Tetragonal SnZnTe2 from first principles

The starting structure is that of InTe (Pm-3m), with In replaced by equal parts of Zn and Sn in one ordered arrangement.

Method
VASP relaxed the cell in PBE, with PBE PAW potentials (Zn, Sn_d, Te), a 450 eV cutoff, Gaussian smearing of 0.1 eV.

Computing times, on virtual CPUs of a shared server
Method | k-points | One run
PBE (VASP) | 10×10×6 | 86 s on 1 CPU
rSCAN (VASP) | 10×10×6 | 6.7 min on 2 CPUs
One run is the wall time to compute the 4-atom cell from scratch, at fixed geometry with those k-points, plus any analysis of its bands, orbitals and charges, which differs between methods.

A machine-learned potential finds that this structure, once disturbed, distorts and gains at least 308 meV per atom. The density of states is a broadened average over interpolated bands, and can be 20% or more from the value at the Fermi level itself. The Fermi velocity is from interpolated bands, which at times puts it 10 to 20% too low.

Structure
data_SnZnTe2
_symmetry_space_group_name_H-M 'P4/mmm'
_symmetry_Int_Tables_number 123
_cell_length_a 3.859
_cell_length_b 3.859
_cell_length_c 7.115
_cell_angle_alpha 90
_cell_angle_beta 90
_cell_angle_gamma 90
loop_
_atom_site_label
_atom_site_fract_x
_atom_site_fract_y
_atom_site_fract_z
Zn1 0 0 0.5
Sn1 0 0 0
Te1 0.5 0.5 0.2635

Properties
Property | PBE
Formation energy (eV/atom) | 0.095
Volume per atom (Å³) | 26.48
Density of states at E_F (states/eV per atom) | 0.59
Highest phonon at Γ (cm⁻¹) | 96
Mean Fermi velocity (10⁵ m/s) | 7.1

It has no band gap in PBE, and the states at the Fermi level are mainly Te p. Local-orbital LDA in the program CP2K disagrees on the volume per atom, giving 24.59 Å³. The machine-learned potential MACE-MPA-0 has no result, as it relaxes the parent to another structure.

Stability
At 0 K, PBE finds it unstable, with imaginary vibration at the zone centre (down to 64i cm⁻¹). In PBE it is unstable against its elements.